Relaxed structures: Sb2Se2Te

One point defect at a time was put into Sb2Se2Te: Te-on-Se antisite; Se-on-Te antisite; Sb interstitial. The perfect cell has 35 atoms. Its lattice was held, and the atoms relaxed.

A neutral Te-on-Se antisite in Sb2Se2Te (R-3m), 35-atom cell, relaxed in PBE+D3(BJ) (VASP):
{"group": "R3", "cell": {"a": 10.872, "c": 28.573}, "sites": [["Sb", "3a", 0, 0, 0.4048], ["Sb", "3a", 0, 0, 0.5944], ["Sb", "9b", 0.0462, 0.2378, 0.0709], ["Sb", "9b", 0.049, 0.238, 0.2618], ["Sb", "9b", 0.1374, 0.7146, 0.4045], ["Sb", "9b", 0.1423, 0.7156, 0.5955], ["Se", "3a", 0, 0, 0.2085], ["Se", "9b", 0.0474, 0.2364, 0.4578], ["Se", "9b", 0.0485, 0.2417, 0.8758], ["Se", "9b", 0.1417, 0.7125, 0.2084], ["Se", "9b", 0.1426, 0.7122, 0.7911], ["Te", "3a", 0, 0, 0.0001], ["Te", "3a", 0, 0, 0.7981], ["Te", "9b", 0.047, 0.2364, 0.6665], ["Te", "9b", 0.146, 0.7182, 0.9991]]}

A neutral Se-on-Te antisite in Sb2Se2Te (R-3m), 35-atom cell, relaxed in PBE+D3(BJ) (VASP):
{"group": "R-3", "cell": {"a": 10.872, "c": 28.573}, "sites": [["Sb", "6c", 0, 0, 0.4046], ["Sb", "18f", 0.0468, 0.2324, 0.0694], ["Sb", "18f", 0.0487, 0.2384, 0.2615], ["Se", "3a", 0, 0, 0], ["Se", "6c", 0, 0, 0.2084], ["Se", "18f", 0.0398, 0.2384, 0.4566], ["Se", "18f", 0.0474, 0.2381, 0.8758], ["Te", "18f", 0.0476, 0.2373, 0.6667]]}

A neutral Sb interstitial in Sb2Se2Te (R-3m), 35-atom cell, relaxed in PBE+D3(BJ) (VASP):
36
Lattice="2.0547 10.6763 0 8.2186 -7.1175 0 -2.0547 5.9313 -9.5245" pbc="T T T"
Te 4.129 2.435 -9.517
Te 4.2 9.713 -9.496
Sb 6.209 1.185 -7.755
Sb 6.205 8.211 -7.595
Sb 0.026 11.792 -7.551
Sb 0.113 4.694 -7.543
Sb 4.148 4.737 -7.478
Sb 2.269 8.315 -7.525
Sb 4.021 11.918 -7.463
Se 4.006 -0.074 -6.168
Se 0.228 7.094 -6.156
Se 6.209 3.55 -6.06
Se 8.251 6.971 -6.131
Se 4.222 7.131 -5.982
Se 2.062 10.664 -5.984
Se 2.109 3.644 -5.944
Sb 6.205 0.618 -4.489
Se 6.235 -1.922 -3.735
Se 0.114 2.326 -3.598
Se 2.096 5.94 -3.603
Se 6.188 5.9 -3.578
Se 4.167 9.462 -3.633
Se 4.096 2.489 -3.491
Se 8.321 2.506 -3.474
Sb 4.072 -2.425 -2.082
Sb 2.107 1.147 -2.077
Sb 4.142 4.839 -2.077
Sb 2.123 8.3 -2.119
Sb 8.363 -2.456 -2.02
Sb 8.334 4.839 -2.045
Sb 6.228 1.362 -1.726
Te 8.288 -0.06 -0.084
Te 4.17 -0.023 -0.032
Te 2.174 3.469 -0.049
Te 4.101 7.145 -0.041
Te 2.114 10.638 -0.05
